Computed properties of Ni2Si3 (P63/mmc)

The starting structure is a calculated one from the Alexandria database (agm002186799).

Method
Our DFT code relaxed the cell in r2SCAN, with our DFT code's soft PAW datasets, plane waves to 500 eV, Gaussian smearing of 0.1 eV. A copy was also relaxed with the hybrid HSE06 (our DFT code) and PBEsol (our DFT code).

Computing times, on virtual CPUs of a shared AMD EPYC server
Method | k-points | One run
r2SCAN (our DFT code) | 11×11×3 | 46 s on 1 CPU
PBEsol (our DFT code) | 11×11×3 | 21 s on 1 CPU
r2SCAN+rVV10 (our DFT code) | 11×11×3 | 33 s on 1 CPU
OFR2 (VASP) | 11×11×3 | not given
HSE06 (our DFT code) | 10×10×3 | 64 s on 6 CPUs
PBEsol+DMFT (w2dynamics) | 10×10×4 | not given
One run is the wall time to compute the 10-atom cell from scratch, at fixed geometry with those k-points, plus any analysis of its bands, orbitals and charges, which differs between methods. DMFT's k-points and times are for primitive cells, which can have fewer atoms, and one run covers its bands and all the iterations of its loop.

The properties listed below are for a state with no moment on Ni. The resistivity is only the part that phonons cause in a perfect, ordered crystal, by the Boltzmann equation with harmonic phonons and no thermal expansion. In tests, half of 74 compounds measured 1.1 to 2 times r2SCAN's value, or 1.2 to 2.1 times PBEsol's, in part from their defects. A quarter measured more, carbides often several times as much, and a few about a third less than was computed. The mean over directions is the inverse of the mean conductivity, and is near a polycrystal's value. HSE06 tends to make a metal's bands too wide and its moments too large, so a GGA is often nearer to measurement. The density of states is a broadened average over interpolated bands, and can be 20% or more from the value at the Fermi level itself.

Properties
Formation energy (eV/atom): r2SCAN gives −0.384, HSE06 gives −0.403, PBEsol gives −0.489
Volume per atom (Å³): r2SCAN gives 12.83, HSE06 gives 12.76, PBEsol gives 12.78
Resistivity from phonons at 300 K (mean over directions), in μΩ cm: r2SCAN gives 9.9, PBEsol gives 9.4
Bulk modulus (GPa): PBEsol gives 173
Density of states at E_F (states/eV per atom): r2SCAN gives 0.27, HSE06 gives 0.22, PBEsol gives 0.28

It has no band gap in r2SCAN, and the states at the Fermi level are mainly Si p and Ni d. It has none in HSE06 either. Dynamical mean-field theory (PBEsol+DMFT in w2dynamics; U = 8.5 eV and J = 0.93 eV on Ni d) describes the paramagnet at 600 K. Such results depend on U and J. The paramagnet is a Fermi liquid. It has a mass enhancement of 1.1 and no large unscreened d moment.

Stability
At 0 K, r2SCAN finds no imaginary vibration in a supercell of 320 atoms.

Structure
The crystal is hexagonal, P63/mmc (No. 194), with a = 3.656 Å, c = 11.082 Å. Its sites are Si 2b (0, 0, 1/4), 4f (2/3, 1/3, 0.0643); Ni 4f (1/3, 2/3, 0.1430).